Relaxed structures: Ga6P3As2Sb

In Ga6P3As2Sb, every Ga atom was replaced by Al or In. Each began in the structure of Ga6P3As2Sb, and the atoms and the lattice relaxed within its symmetry.

Ga6P3As2Sb (P3m1), relaxed in r2SCAN (our DFT code):
{"group": "P3m1", "cell": {"a": 3.971, "c": 19.699}, "sites": [["As", "1b", "1/3", "2/3", 0.4626], ["As", "1c", "2/3", "1/3", 0.9483], ["Ga", "1b", "1/3", "2/3", 0.3377], ["Ga", "1b", "1/3", "2/3", 0.6643], ["Ga", "1b", "1/3", "2/3", 0.9908], ["Ga", "1c", "2/3", "1/3", 0.1801], ["Ga", "1c", "2/3", "1/3", 0.5056], ["Ga", "1c", "2/3", "1/3", 0.823], ["P", "1b", "1/3", "2/3", 0.7852], ["P", "1c", "2/3", "1/3", 0.2996], ["P", "1c", "2/3", "1/3", 0.626], ["Sb", "1b", "1/3", "2/3", 0.1248]]}

Ga6P3As2Sb (P3m1), relaxed in PBEsol (our DFT code):
{"group": "P3m1", "cell": {"a": 3.962, "c": 19.655}, "sites": [["As", "1b", "1/3", "2/3", 0.4629], ["As", "1c", "2/3", "1/3", 0.9478], ["Ga", "1b", "1/3", "2/3", 0.3379], ["Ga", "1b", "1/3", "2/3", 0.6641], ["Ga", "1b", "1/3", "2/3", 0.9902], ["Ga", "1c", "2/3", "1/3", 0.1809], ["Ga", "1c", "2/3", "1/3", 0.506], ["Ga", "1c", "2/3", "1/3", 0.8221], ["P", "1b", "1/3", "2/3", 0.7851], ["P", "1c", "2/3", "1/3", 0.3002], ["P", "1c", "2/3", "1/3", 0.6264], ["Sb", "1b", "1/3", "2/3", 0.1244]]}

Ga6P3As2Sb (P3m1), relaxed in LDA (GPAW):
{"group": "P3m1", "cell": {"a": 3.947, "c": 19.567}, "sites": [["As", "1b", "1/3", "2/3", 0.4626], ["As", "1c", "2/3", "1/3", 0.9484], ["Ga", "1b", "1/3", "2/3", 0.3377], ["Ga", "1b", "1/3", "2/3", 0.6643], ["Ga", "1b", "1/3", "2/3", 0.9909], ["Ga", "1c", "2/3", "1/3", 0.1797], ["Ga", "1c", "2/3", "1/3", 0.5055], ["Ga", "1c", "2/3", "1/3", 0.823], ["P", "1b", "1/3", "2/3", 0.7856], ["P", "1c", "2/3", "1/3", 0.2997], ["P", "1c", "2/3", "1/3", 0.6264], ["Sb", "1b", "1/3", "2/3", 0.1243]]}

Al6P3As2Sb (P3m1), relaxed in r2SCAN (our DFT code):
{"group": "P3m1", "cell": {"a": 3.989, "c": 19.744}, "sites": [["Al", "1b", "1/3", "2/3", 0.3381], ["Al", "1b", "1/3", "2/3", 0.6642], ["Al", "1b", "1/3", "2/3", 0.9897], ["Al", "1c", "2/3", "1/3", 0.1805], ["Al", "1c", "2/3", "1/3", 0.5057], ["Al", "1c", "2/3", "1/3", 0.8226], ["As", "1b", "1/3", "2/3", 0.463], ["As", "1c", "2/3", "1/3", 0.9477], ["P", "1b", "1/3", "2/3", 0.7851], ["P", "1c", "2/3", "1/3", 0.3009], ["P", "1c", "2/3", "1/3", 0.6264], ["Sb", "1b", "1/3", "2/3", 0.1241]]}

Al6P3As2Sb (P3m1), relaxed in PBEsol (our DFT code):
{"group": "P3m1", "cell": {"a": 3.982, "c": 19.701}, "sites": [["Al", "1b", "1/3", "2/3", 0.338], ["Al", "1b", "1/3", "2/3", 0.6641], ["Al", "1b", "1/3", "2/3", 0.9897], ["Al", "1c", "2/3", "1/3", 0.1807], ["Al", "1c", "2/3", "1/3", 0.5059], ["Al", "1c", "2/3", "1/3", 0.8222], ["As", "1b", "1/3", "2/3", 0.4631], ["As", "1c", "2/3", "1/3", 0.9474], ["P", "1b", "1/3", "2/3", 0.7851], ["P", "1c", "2/3", "1/3", 0.3012], ["P", "1c", "2/3", "1/3", 0.6267], ["Sb", "1b", "1/3", "2/3", 0.1239]]}

Al6P3As2Sb (P3m1), relaxed in LDA (GPAW):
{"group": "P3m1", "cell": {"a": 3.955, "c": 19.569}, "sites": [["Al", "1b", "1/3", "2/3", 0.3379], ["Al", "1b", "1/3", "2/3", 0.6642], ["Al", "1b", "1/3", "2/3", 0.99], ["Al", "1c", "2/3", "1/3", 0.1803], ["Al", "1c", "2/3", "1/3", 0.5058], ["Al", "1c", "2/3", "1/3", 0.8225], ["As", "1b", "1/3", "2/3", 0.463], ["As", "1c", "2/3", "1/3", 0.9477], ["P", "1b", "1/3", "2/3", 0.7852], ["P", "1c", "2/3", "1/3", 0.3009], ["P", "1c", "2/3", "1/3", 0.6266], ["Sb", "1b", "1/3", "2/3", 0.1239]]}

In6P3As2Sb (P3m1), relaxed in r2SCAN (our DFT code):
{"group": "P3m1", "cell": {"a": 4.287, "c": 21.229}, "sites": [["As", "1b", "1/3", "2/3", 0.4626], ["As", "1c", "2/3", "1/3", 0.9483], ["In", "1b", "1/3", "2/3", 0.3378], ["In", "1b", "1/3", "2/3", 0.6642], ["In", "1b", "1/3", "2/3", 0.9908], ["In", "1c", "2/3", "1/3", 0.1798], ["In", "1c", "2/3", "1/3", 0.5054], ["In", "1c", "2/3", "1/3", 0.8231], ["P", "1b", "1/3", "2/3", 0.7856], ["P", "1c", "2/3", "1/3", 0.3], ["P", "1c", "2/3", "1/3", 0.6264], ["Sb", "1b", "1/3", "2/3", 0.1241]]}

In6P3As2Sb (P3m1), relaxed in PBEsol (our DFT code):
{"group": "P3m1", "cell": {"a": 4.268, "c": 21.107}, "sites": [["As", "1b", "1/3", "2/3", 0.4631], ["As", "1c", "2/3", "1/3", 0.9478], ["In", "1b", "1/3", "2/3", 0.3382], ["In", "1b", "1/3", "2/3", 0.664], ["In", "1b", "1/3", "2/3", 0.99], ["In", "1c", "2/3", "1/3", 0.1803], ["In", "1c", "2/3", "1/3", 0.5059], ["In", "1c", "2/3", "1/3", 0.8221], ["P", "1b", "1/3", "2/3", 0.7856], ["P", "1c", "2/3", "1/3", 0.3005], ["P", "1c", "2/3", "1/3", 0.6269], ["Sb", "1b", "1/3", "2/3", 0.1237]]}

In6P3As2Sb (P3m1), relaxed in LDA (GPAW):
{"group": "P3m1", "cell": {"a": 4.217, "c": 20.871}, "sites": [["As", "1b", "1/3", "2/3", 0.4628], ["As", "1c", "2/3", "1/3", 0.9481], ["In", "1b", "1/3", "2/3", 0.338], ["In", "1b", "1/3", "2/3", 0.6642], ["In", "1b", "1/3", "2/3", 0.9905], ["In", "1c", "2/3", "1/3", 0.1799], ["In", "1c", "2/3", "1/3", 0.5057], ["In", "1c", "2/3", "1/3", 0.8225], ["P", "1b", "1/3", "2/3", 0.7858], ["P", "1c", "2/3", "1/3", 0.3001], ["P", "1c", "2/3", "1/3", 0.6268], ["Sb", "1b", "1/3", "2/3", 0.1237]]}

Al6P3As2Sb (P3m1), held on the lattice of Ga6P3As2Sb, relaxed in r2SCAN (our DFT code):
{"group": "P3m1", "cell": {"a": 3.971, "c": 19.697}, "sites": [["Al", "1b", "1/3", "2/3", 0.3381], ["Al", "1b", "1/3", "2/3", 0.6643], ["Al", "1b", "1/3", "2/3", 0.9897], ["Al", "1c", "2/3", "1/3", 0.1806], ["Al", "1c", "2/3", "1/3", 0.5057], ["Al", "1c", "2/3", "1/3", 0.8227], ["As", "1b", "1/3", "2/3", 0.463], ["As", "1c", "2/3", "1/3", 0.9476], ["P", "1b", "1/3", "2/3", 0.7851], ["P", "1c", "2/3", "1/3", 0.3009], ["P", "1c", "2/3", "1/3", 0.6264], ["Sb", "1b", "1/3", "2/3", 0.1239]]}

Al6P3As2Sb (P3m1), held on the lattice of Ga6P3As2Sb, relaxed in PBEsol (our DFT code):
{"group": "P3m1", "cell": {"a": 3.962, "c": 19.655}, "sites": [["Al", "1b", "1/3", "2/3", 0.3381], ["Al", "1b", "1/3", "2/3", 0.6642], ["Al", "1b", "1/3", "2/3", 0.9897], ["Al", "1c", "2/3", "1/3", 0.1809], ["Al", "1c", "2/3", "1/3", 0.506], ["Al", "1c", "2/3", "1/3", 0.8223], ["As", "1b", "1/3", "2/3", 0.463], ["As", "1c", "2/3", "1/3", 0.9473], ["P", "1b", "1/3", "2/3", 0.785], ["P", "1c", "2/3", "1/3", 0.3012], ["P", "1c", "2/3", "1/3", 0.6267], ["Sb", "1b", "1/3", "2/3", 0.1237]]}

Al6P3As2Sb (P3m1), held on the lattice of Ga6P3As2Sb, relaxed in LDA (GPAW):
{"group": "P3m1", "cell": {"a": 3.947, "c": 19.567}, "sites": [["Al", "1b", "1/3", "2/3", 0.3379], ["Al", "1b", "1/3", "2/3", 0.6642], ["Al", "1b", "1/3", "2/3", 0.99], ["Al", "1c", "2/3", "1/3", 0.1804], ["Al", "1c", "2/3", "1/3", 0.5058], ["Al", "1c", "2/3", "1/3", 0.8226], ["As", "1b", "1/3", "2/3", 0.4629], ["As", "1c", "2/3", "1/3", 0.9476], ["P", "1b", "1/3", "2/3", 0.7852], ["P", "1c", "2/3", "1/3", 0.3009], ["P", "1c", "2/3", "1/3", 0.6266], ["Sb", "1b", "1/3", "2/3", 0.1238]]}
